Relaxed structures: TiSn2TaS8

One point defect at a time was put into a sheet of TiSn2TaS8: S vacancy (next to 1 Sn and 2 Ta); S vacancy (next to 2 Sn and 1 Ti). The perfect cell has 36 atoms. Its lattice was held, and the atoms relaxed.

A sheet of TiSn2TaS8, relaxed in r2SCAN:
36
Lattice="12.7405 0 0 0 10.6152 0 0 0 15.9363" pbc="T T F"
S 5.366 0 6.549
S 2.002 1.769 6.514
S 5.366 3.538 6.549
S 2.002 5.308 6.514
S 5.366 7.077 6.549
S 2.002 8.846 6.514
S 11.773 0 6.558
S 8.388 1.769 6.565
S 11.773 3.538 6.558
S 8.388 5.308 6.565
S 11.773 7.077 6.558
S 8.388 8.846 6.565
Sn 3.09 0 7.965
Sn 9.65 0 7.971
Ti 0 1.769 7.968
Ta 6.37 1.769 7.968
Sn 3.09 3.538 7.965
Sn 9.65 3.538 7.971
Ti 0 5.308 7.968
Ta 6.37 5.308 7.968
Sn 3.09 7.077 7.965
Sn 9.65 7.077 7.971
Ti 0 8.846 7.968
Ta 6.37 8.846 7.968
S 0.968 0 9.378
S 7.374 0 9.387
S 4.352 1.769 9.372
S 10.738 1.769 9.422
S 0.968 3.538 9.378
S 7.374 3.538 9.387
S 4.352 5.308 9.372
S 10.738 5.308 9.422
S 0.968 7.077 9.378
S 7.374 7.077 9.387
S 4.352 8.846 9.372
S 10.738 8.846 9.422

A sheet of TiSn2TaS8, relaxed in PBEsol:
36
Lattice="12.6576 0 0 0 10.4824 0 0 0 15.9363" pbc="T T F"
S 5.328 0 6.545
S 11.716 0 6.545
S 1.97 1.747 6.51
S 8.321 1.747 6.546
S 5.328 3.494 6.545
S 11.716 3.494 6.545
S 1.97 5.241 6.51
S 8.321 5.241 6.546
S 5.328 6.988 6.545
S 11.716 6.988 6.545
S 1.97 8.735 6.51
S 8.321 8.735 6.546
Sn 3.063 0 7.979
Sn 9.594 0 7.957
Ti 0 1.747 7.968
Ta 6.329 1.747 7.968
Sn 3.063 3.494 7.979
Sn 9.594 3.494 7.957
Ti 0 5.241 7.968
Ta 6.329 5.241 7.968
Sn 3.063 6.988 7.979
Sn 9.594 6.988 7.957
Ti 0 8.735 7.968
Ta 6.329 8.735 7.968
S 0.941 0 9.391
S 7.329 0 9.391
S 4.337 1.747 9.39
S 10.688 1.747 9.426
S 0.941 3.494 9.391
S 7.329 3.494 9.391
S 4.337 5.241 9.39
S 10.688 5.241 9.426
S 0.941 6.988 9.391
S 7.329 6.988 9.391
S 4.337 8.735 9.39
S 10.688 8.735 9.426

A sheet of TiSn2TaS8, relaxed in r2SCAN+SOC:
36
Lattice="12.7384 0 0 0 10.6153 0 0 0 15.9363" pbc="T T F"
S 5.365 0 6.55
S 2.002 1.769 6.514
S 5.365 3.538 6.55
S 2.002 5.308 6.514
S 5.365 7.077 6.55
S 2.002 8.846 6.514
S 11.77 0 6.558
S 8.387 1.769 6.565
S 11.77 3.538 6.558
S 8.387 5.308 6.565
S 11.77 7.077 6.558
S 8.387 8.846 6.565
Sn 3.09 0 7.965
Sn 9.648 0 7.971
Ti 0 1.769 7.968
Ta 6.369 1.769 7.968
Sn 3.09 3.538 7.965
Sn 9.648 3.538 7.971
Ti 0 5.308 7.968
Ta 6.369 5.308 7.968
Sn 3.09 7.077 7.965
Sn 9.648 7.077 7.971
Ti 0 8.846 7.968
Ta 6.369 8.846 7.968
S 0.968 0 9.378
S 7.373 0 9.387
S 4.352 1.769 9.371
S 10.736 1.769 9.422
S 0.968 3.538 9.378
S 7.373 3.538 9.387
S 4.352 5.308 9.371
S 10.736 5.308 9.422
S 0.968 7.077 9.378
S 7.373 7.077 9.387
S 4.352 8.846 9.371
S 10.736 8.846 9.422

A neutral S vacancy (next to 1 Sn and 2 Ta) in a sheet of TiSn2TaS8, 36-atom cell, relaxed in r2SCAN:
35
Lattice="12.7405 0 0 0 10.6152 0 0 0 15.9363" pbc="T T F"
S 5.205 3.682 6.196
S 5.205 6.933 6.196
S 8.472 5.308 6.505
S 11.932 0 6.596
S 8.37 1.741 6.609
S 2.006 1.787 6.615
S 1.942 5.308 6.613
S 2.006 8.828 6.615
S 8.37 8.874 6.609
S 5.486 0 6.669
S 11.813 3.519 6.704
S 11.813 7.096 6.704
Ta 6.231 2.194 7.587
Ta 6.231 8.421 7.587
Ta 6.374 5.308 7.692
Sn 9.837 0 7.835
Sn 3.199 0 7.969
Sn 3.001 3.553 8.072
Sn 9.628 3.553 8.054
Ti 12.65 5.308 8.087
Sn 3.001 7.062 8.072
Sn 9.628 7.063 8.054
Ti 0.02 1.769 8.185
Ti 0.02 8.846 8.185
S 7.282 3.562 9.242
S 7.282 7.053 9.242
S 4.488 1.819 9.298
S 4.368 5.308 9.272
S 4.488 8.796 9.298
S 1.104 0 9.479
S 10.725 1.71 9.485
S 0.98 3.542 9.543
S 0.98 7.073 9.543
S 10.725 8.905 9.485
S 10.735 5.308 9.551

A neutral S vacancy (next to 1 Sn and 2 Ta) in a sheet of TiSn2TaS8, 36-atom cell, relaxed in PBEsol:
35
Lattice="12.6576 0 0 0 10.4824 0 0 0 15.9363" pbc="T T F"
S 5.133 3.651 6.157
S 5.133 6.832 6.157
S 8.421 5.241 6.496
S 5.438 0 6.618
S 11.917 0 6.621
S 8.314 1.726 6.575
S 1.953 1.768 6.628
S 1.907 5.241 6.625
S 1.953 8.714 6.628
S 8.314 8.756 6.575
S 11.758 3.467 6.729
S 11.758 7.015 6.729
Ta 6.185 2.155 7.526
Ta 6.185 8.327 7.526
Ta 6.322 5.241 7.636
Sn 9.789 0 7.807
Sn 3.16 0 7.974
Sn 2.986 3.508 8.087
Sn 9.565 3.509 8.075
Ti 12.559 5.241 8.111
Sn 2.986 6.975 8.087
Sn 9.565 6.974 8.075
Ti 0.019 1.749 8.239
Ti 0.019 8.734 8.239
S 7.203 3.513 9.205
S 7.203 6.97 9.205
S 4.503 1.78 9.281
S 4.388 5.241 9.275
S 4.503 8.702 9.281
S 1.1 0 9.525
S 10.661 1.675 9.509
S 10.661 8.808 9.509
S 0.976 3.507 9.576
S 10.682 5.241 9.592
S 0.976 6.976 9.576

A neutral S vacancy (next to 1 Sn and 2 Ta) in a sheet of TiSn2TaS8, 36-atom cell, relaxed in r2SCAN+SOC:
35
Lattice="12.7384 0 0 0 10.6153 0 0 0 15.9363" pbc="T T F"
S 5.205 3.681 6.199
S 5.205 6.935 6.199
S 8.47 5.308 6.506
S 11.927 0 6.596
S 8.368 1.741 6.61
S 2.008 1.786 6.615
S 1.942 5.308 6.611
S 2.008 8.829 6.615
S 8.368 8.874 6.61
S 5.486 0 6.67
S 11.811 3.519 6.703
S 11.811 7.096 6.703
Ta 6.231 2.191 7.589
Ta 6.231 8.424 7.589
Ta 6.374 5.308 7.694
Sn 9.835 0 7.837
Sn 3.197 0 7.972
Sn 3.001 3.553 8.07
Sn 9.627 3.553 8.054
Ti 12.648 5.308 8.086
Sn 3.001 7.062 8.07
Sn 9.627 7.062 8.054
Ti 0.02 1.77 8.183
Ti 0.02 8.845 8.183
S 7.281 3.561 9.243
S 7.281 7.054 9.243
S 4.487 1.819 9.298
S 4.367 5.308 9.271
S 4.487 8.796 9.298
S 1.102 0 9.48
S 10.724 1.711 9.485
S 0.981 3.542 9.542
S 0.981 7.073 9.542
S 10.724 8.904 9.485
S 10.733 5.308 9.55

A neutral S vacancy (next to 2 Sn and 1 Ti) in a sheet of TiSn2TaS8, 36-atom cell, relaxed in r2SCAN:
35
Lattice="12.7405 0 0 0 10.6152 0 0 0 15.9363" pbc="T T F"
S 2.158 1.769 6.337
S 8.216 1.769 6.331
S 5.267 3.621 6.455
S 5.351 7.077 6.526
S 5.267 10.533 6.455
S 11.802 0.015 6.634
S 11.802 3.523 6.634
S 2.031 5.34 6.594
S 11.78 7.077 6.641
S 2.031 8.814 6.594
S 8.48 5.242 6.665
S 8.48 8.911 6.665
Ti 0.316 1.769 7.623
Ta 6.378 1.769 7.649
Ta 6.417 5.288 7.854
Ta 6.417 8.866 7.854
Sn 3.11 3.596 8.018
Sn 3.11 10.557 8.018
Sn 9.616 0.136 8.138
Sn 9.616 3.403 8.138
Ti 12.682 5.288 8.067
Sn 3.083 7.077 8.094
Sn 9.698 7.077 8.125
Ti 12.682 8.865 8.067
S 0.946 0.113 9.337
S 7.137 0.092 9.31
S 4.273 1.769 9.253
S 0.946 3.425 9.337
S 7.137 3.446 9.31
S 7.337 7.077 9.335
S 4.368 5.322 9.402
S 4.368 8.832 9.402
S 10.824 5.277 9.547
S 0.986 7.077 9.458
S 10.824 8.876 9.547

A neutral S vacancy (next to 2 Sn and 1 Ti) in a sheet of TiSn2TaS8, 36-atom cell, relaxed in PBEsol:
35
Lattice="12.6576 0 0 0 10.4824 0 0 0 15.9363" pbc="T T F"
S 2.123 1.747 6.347
S 8.202 1.747 6.308
S 5.216 3.572 6.419
S 5.216 10.404 6.419
S 5.289 6.988 6.485
S 8.439 5.172 6.634
S 1.988 5.282 6.616
S 1.988 8.695 6.616
S 8.439 8.804 6.634
S 11.726 0.016 6.661
S 11.726 3.478 6.661
S 11.735 6.988 6.658
Ta 6.342 1.747 7.607
Ti 0.313 1.747 7.664
Ta 6.37 5.229 7.791
Ta 6.37 8.748 7.791
Sn 3.086 3.548 8.031
Sn 3.086 10.429 8.031
Sn 9.539 0.137 8.137
Sn 9.539 3.357 8.137
Ti 12.596 5.219 8.099
Sn 3.047 6.988 8.141
Sn 9.637 6.988 8.127
Ti 12.596 8.758 8.099
S 4.301 1.747 9.248
S 7.086 0.096 9.278
S 7.086 3.399 9.278
S 7.271 6.988 9.298
S 0.937 0.114 9.374
S 0.937 3.38 9.374
S 4.393 5.25 9.401
S 4.393 8.727 9.401
S 0.954 6.988 9.504
S 10.755 5.197 9.572
S 10.755 8.779 9.572

A neutral S vacancy (next to 2 Sn and 1 Ti) in a sheet of TiSn2TaS8, 36-atom cell, relaxed in r2SCAN+SOC:
35
Lattice="12.7384 0 0 0 10.6153 0 0 0 15.9363" pbc="T T F"
S 2.158 1.769 6.335
S 8.213 1.769 6.336
S 5.267 3.62 6.459
S 5.354 7.077 6.53
S 5.267 10.533 6.459
S 11.799 0.016 6.632
S 11.799 3.523 6.632
S 2.032 5.34 6.592
S 11.776 7.077 6.639
S 2.032 8.814 6.592
S 8.476 5.243 6.666
S 8.476 8.91 6.666
Ti 0.317 1.769 7.622
Ta 6.377 1.769 7.657
Ta 6.416 5.288 7.86
Ta 6.416 8.865 7.86
Sn 3.111 3.596 8.016
Sn 3.111 10.557 8.016
Sn 9.615 0.134 8.134
Sn 9.615 3.404 8.134
Ti 12.68 5.288 8.064
Sn 3.082 7.077 8.092
Sn 9.696 7.077 8.123
Ti 12.68 8.865 8.064
S 0.946 0.113 9.334
S 7.139 0.091 9.313
S 4.27 1.769 9.254
S 0.946 3.425 9.334
S 7.139 3.447 9.313
S 7.338 7.077 9.338
S 4.365 5.322 9.402
S 4.365 8.832 9.402
S 10.822 5.277 9.544
S 0.986 7.077 9.455
S 10.822 8.877 9.544
